Crystal record: La2ZnPbSi2 (Imm2)

This crystal was built from La2HgPbSi2 (Imm2; itself made from LaAlSi by substitution) by replacing Hg by Zn.

Method
PBEsol: plane-wave DFT (VASP), gave the structure
MACE-MPA-0: machine-learned potential, relaxed for itself

Computing times, on virtual CPUs of a shared server
Method | k-points | One run
PBEsol (VASP) | 8×8×8 | 3.1 min on 2 CPUs
MACE-MPA-0 | n/a | under 1 s on 1 CPU
One run is the wall time to compute the 6-atom cell from scratch, at fixed geometry with those k-points, plus any analysis of its bands, orbitals and charges, which differs between methods.

The density of states is a broadened average over interpolated bands, and can be 20% or more from the value at the Fermi level itself.

Structure
The crystal is orthorhombic (Imm2). Its primitive cell in POSCAR format:
La2ZnPbSi2
1.0
0 -4.4998 0
-4.2541 0 0
2.127 -2.2499 -7.4495
Si La Zn Pb
2 2 1 1
Direct
0.0306 0.4694 0.9388
0.803 0.197 0.394
0.6192 0.8808 0.7617
0.3793 0.6207 0.2413
0.9603 0.0397 0.0795
0.2076 0.2924 0.5848

Properties
Formation energy (eV/atom): PBEsol gives −0.520, MACE-MPA-0 gives −0.486
Volume per atom (Å³): PBEsol gives 23.77, MACE-MPA-0 gives 24.88
Density of states at E_F (states/eV per atom): PBEsol gives 0.38

It has no band gap in PBEsol.

Stability
At 0 K, MACE-MPA-0 finds it unstable, with imaginary vibration at the zone centre (down to 33i cm⁻¹).